Relaxed structures: Cr2ZnC

Films of Cr2ZnC with (11-20) faces were cut to different thicknesses. Each has the bulk's composition, and bare surfaces. Indices refer to the conventional cell of the ordered crystal (R-3m). The in-plane lattice was held at the bulk's, and all atoms relaxed.

The (11-20) surface of Cr2ZnC (R-3m), 4.2 Å film, spin-polarized, relaxed in r2SCAN (VASP):
12
Lattice="6.5764 -0.003 0 -1.2099 4.738 0 0 0 15.802" pbc="T T F"
C 3.288 -0.001 6.436
Cr 1.788 1.226 6.431
Cr 3.578 3.509 6.431
Zn -0.605 2.369 6.577
Zn 0 0 7.901
Cr 4.12 1.038 7.901
C 2.683 2.368 7.901
Cr 1.247 3.697 7.901
Zn -0.605 2.369 9.225
C 3.288 -0.001 9.366
Cr 1.788 1.226 9.371
Cr 3.578 3.509 9.371

The (11-20) surface of Cr2ZnC (R-3m), 4.2 Å film, spin-polarized, relaxed in PBEsol (VASP):
12
Lattice="6.5433 0.0024 0 -1.1999 4.6991 0 0 0 15.802" pbc="T T F"
C 3.272 0.001 6.401
Zn -0.6 2.35 6.61
Cr 1.84 1.137 6.681
Cr 3.503 3.564 6.681
Zn 0 0 7.901
Cr 4.098 0.995 7.901
C 2.672 2.351 7.901
Cr 1.246 3.706 7.901
Cr 1.84 1.137 9.121
Cr 3.503 3.564 9.121
Zn -0.6 2.35 9.192
C 3.272 0.001 9.401

The (11-20) surface of Cr2ZnC (R-3m), 5.6 Å film, spin-polarized, relaxed in r2SCAN (VASP):
16
Lattice="6.5764 -0.003 0 -1.2099 4.738 0 0 0 17.203" pbc="T T F"
C 3.288 -0.001 6.413
Cr 1.781 1.217 6.423
Cr 3.586 3.518 6.423
Zn -0.605 2.369 6.703
Zn 0 0 7.842
Cr 4.087 1.032 7.839
C 2.683 2.368 7.81
Cr 1.28 3.703 7.839
C 3.288 -0.001 9.393
Cr 1.885 1.334 9.364
Zn -0.605 2.369 9.361
Cr 3.482 3.401 9.364
Zn 0 0 10.5
Cr 4.191 1.149 10.78
C 2.683 2.368 10.79
Cr 1.176 3.586 10.78

The (11-20) surface of Cr2ZnC (R-3m), 5.6 Å film, spin-polarized, relaxed in PBEsol (VASP):
16
Lattice="6.5433 0.0024 0 -1.1999 4.6991 0 0 0 17.203" pbc="T T F"
C 3.272 0.001 6.391
Cr 1.81 1.129 6.597
Cr 3.533 3.572 6.597
Zn -0.6 2.35 6.689
C 2.672 2.351 7.825
Zn 0 0 7.928
Cr 4.054 1.026 7.887
Cr 1.289 3.676 7.887
Cr 1.889 1.326 9.316
Zn -0.6 2.35 9.275
Cr 3.454 3.375 9.316
C 3.272 0.001 9.378
Zn 0 0 10.514
Cr 4.133 1.223 10.606
Cr 1.21 3.479 10.606
C 2.672 2.351 10.812

The (11-20) surface of Cr2ZnC (R-3m), 7.0 Å film, spin-polarized, relaxed in r2SCAN (VASP):
20
Lattice="6.5764 -0.003 0 -1.2099 4.738 0 0 0 18.604" pbc="T T F"
C 3.288 -0.001 6.353
Cr 1.765 1.192 6.39
Cr 3.601 3.543 6.39
Zn -0.605 2.369 6.593
Cr 4.119 1.04 7.81
C 2.683 2.368 7.758
Cr 1.247 3.695 7.81
Zn 0 0 7.941
C 3.288 -0.001 9.302
Cr 1.898 1.354 9.302
Zn -0.605 2.369 9.302
Cr 3.468 3.381 9.302
Zn 0 0 10.663
Cr 4.119 1.04 10.794
C 2.683 2.368 10.846
Cr 1.247 3.695 10.794
Zn -0.605 2.369 12.011
Cr 1.765 1.192 12.214
Cr 3.601 3.543 12.214
C 3.288 -0.001 12.251

The (11-20) surface of Cr2ZnC (R-3m), 7.0 Å film, spin-polarized, relaxed in PBEsol (VASP):
20
Lattice="6.5433 0.0024 0 -1.1999 4.6991 0 0 0 18.604" pbc="T T F"
C 3.272 0.001 6.428
Cr 1.781 1.112 6.609
Cr 3.563 3.59 6.609
Zn -0.6 2.35 6.7
C 2.672 2.351 7.807
Cr 4.068 1.044 7.888
Cr 1.275 3.657 7.888
Zn 0 0 8.007
C 3.272 0.001 9.302
Cr 1.888 1.33 9.302
Zn -0.6 2.35 9.302
Cr 3.455 3.372 9.302
Zn 0 0 10.597
Cr 4.068 1.044 10.716
Cr 1.275 3.657 10.716
C 2.672 2.351 10.797
Zn -0.6 2.35 11.904
Cr 1.781 1.112 11.995
Cr 3.563 3.59 11.995
C 3.272 0.001 12.176

The (11-20) surface of Cr2ZnC (R-3m), 8.4 Å film, spin-polarized, relaxed in r2SCAN (VASP):
24
Lattice="6.5764 -0.003 0 -1.2099 4.738 0 0 0 20.005" pbc="T T F"
C 3.288 -0.001 6.344
Cr 1.768 1.197 6.364
Cr 3.598 3.538 6.364
Zn -0.605 2.369 6.678
C 2.683 2.368 7.723
Cr 4.082 1.043 7.782
Cr 1.284 3.692 7.782
Zn 0 0 7.888
C 3.288 -0.001 9.255
Cr 1.869 1.336 9.276
Cr 3.497 3.399 9.276
Zn -0.605 2.369 9.352
Zn 0 0 10.653
Cr 4.102 1.03 10.729
C 2.683 2.368 10.75
Cr 1.264 3.705 10.729
Zn -0.605 2.369 12.117
Cr 1.889 1.323 12.223
Cr 3.477 3.412 12.223
C 3.288 -0.001 12.282
Zn 0 0 13.327
Cr 4.203 1.169 13.641
Cr 1.163 3.566 13.641
C 2.683 2.368 13.661

The (11-20) surface of Cr2ZnC (R-3m), 8.4 Å film, spin-polarized, relaxed in PBEsol (VASP):
24
Lattice="6.5433 0.0024 0 -1.1999 4.6991 0 0 0 20.005" pbc="T T F"
C 3.272 0.001 6.422
Cr 1.783 1.115 6.602
Cr 3.56 3.586 6.602
Zn -0.6 2.35 6.737
C 2.672 2.351 7.801
Cr 4.066 1.048 7.885
Cr 1.277 3.653 7.885
Zn 0 0 8.013
C 3.272 0.001 9.291
Cr 1.877 1.325 9.293
Cr 3.466 3.377 9.293
Zn -0.6 2.35 9.365
Zn 0 0 10.64
Cr 4.066 1.027 10.712
C 2.672 2.351 10.714
Cr 1.277 3.674 10.712
Zn -0.6 2.35 11.992
Cr 1.877 1.303 12.12
Cr 3.466 3.398 12.12
C 3.272 0.001 12.204
Zn 0 0 13.268
Cr 4.16 1.237 13.403
Cr 1.183 3.465 13.403
C 2.672 2.351 13.583
